Relaxed structures: Pd5Au

Films of Pd5Au were cut with (010) or (100) faces. Each has the bulk's composition, and bare surfaces. The in-plane lattice was held at the bulk's, and all atoms relaxed.

The (010) surface of Pd5Au (Cmmm), 11.7 Å film, relaxed in r2SCAN:
12
Lattice="3.9237 0 0 0 3.9635 0 0 0 22.8225" pbc="T T F"
Pd 0 0 6.489
Pd 1.962 1.982 6.498
Au 1.962 0 8.452
Pd 0 1.982 8.459
Pd 1.962 1.982 10.435
Pd 0 0 10.453
Pd 1.962 0 12.388
Pd 0 1.982 12.37
Pd 0 0 14.364
Au 1.962 1.982 14.371
Pd 1.962 0 16.325
Pd 0 1.982 16.333

The (010) surface of Pd5Au (Cmmm), 11.7 Å film, relaxed in PBEsol:
12
Lattice="3.8968 0 0 0 3.9208 0 0 0 22.8225" pbc="T T F"
Pd 0 0 6.535
Pd 1.948 1.96 6.542
Au 1.948 0 8.478
Pd 0 1.96 8.479
Pd 1.948 1.96 10.445
Pd 0 0 10.459
Pd 1.948 0 12.377
Pd 0 1.96 12.364
Pd 0 0 14.344
Au 1.948 1.96 14.345
Pd 1.948 0 16.28
Pd 0 1.96 16.287

The (100) surface of Pd5Au (Cmmm), 7.8 Å film, relaxed in r2SCAN:
24
Lattice="11.8404 0 0 0 3.9237 0 0 0 18.8809" pbc="T T F"
Au 0 1.962 6.416
Pd 1.994 0 6.541
Pd 5.92 0 6.485
Pd 9.847 0 6.541
Pd 3.941 1.962 6.519
Pd 7.899 1.962 6.519
Pd 0 0 8.432
Au 5.92 1.962 8.447
Pd 3.94 0 8.468
Pd 7.9 0 8.468
Pd 1.973 1.962 8.466
Pd 9.868 1.962 8.466
Pd 1.98 0 10.413
Pd 5.92 0 10.449
Pd 9.861 0 10.413
Au 0 1.962 10.434
Pd 3.947 1.962 10.415
Pd 7.893 1.962 10.415
Pd 3.927 0 12.34
Pd 7.914 0 12.34
Pd 0 0 12.396
Pd 1.979 1.962 12.361
Pd 9.861 1.962 12.361
Au 5.92 1.962 12.465

The (100) surface of Pd5Au (Cmmm), 7.8 Å film, relaxed in PBEsol:
24
Lattice="11.7382 0 0 0 3.8968 0 0 0 18.8809" pbc="T T F"
Au 0 1.948 6.448
Pd 5.869 0 6.526
Pd 1.978 0 6.57
Pd 9.76 0 6.57
Pd 3.91 1.948 6.556
Pd 7.828 1.948 6.556
Pd 0 0 8.438
Pd 3.906 0 8.479
Pd 7.832 0 8.479
Pd 1.958 1.948 8.469
Au 5.869 1.948 8.465
Pd 9.78 1.948 8.469
Pd 1.963 0 10.402
Pd 5.869 0 10.443
Pd 9.775 0 10.402
Au 0 1.948 10.416
Pd 3.911 1.948 10.412
Pd 7.828 1.948 10.412
Pd 3.891 0 12.311
Pd 7.847 0 12.311
Pd 1.959 1.948 12.325
Pd 9.779 1.948 12.325
Pd 0 0 12.355
Au 5.869 1.948 12.432
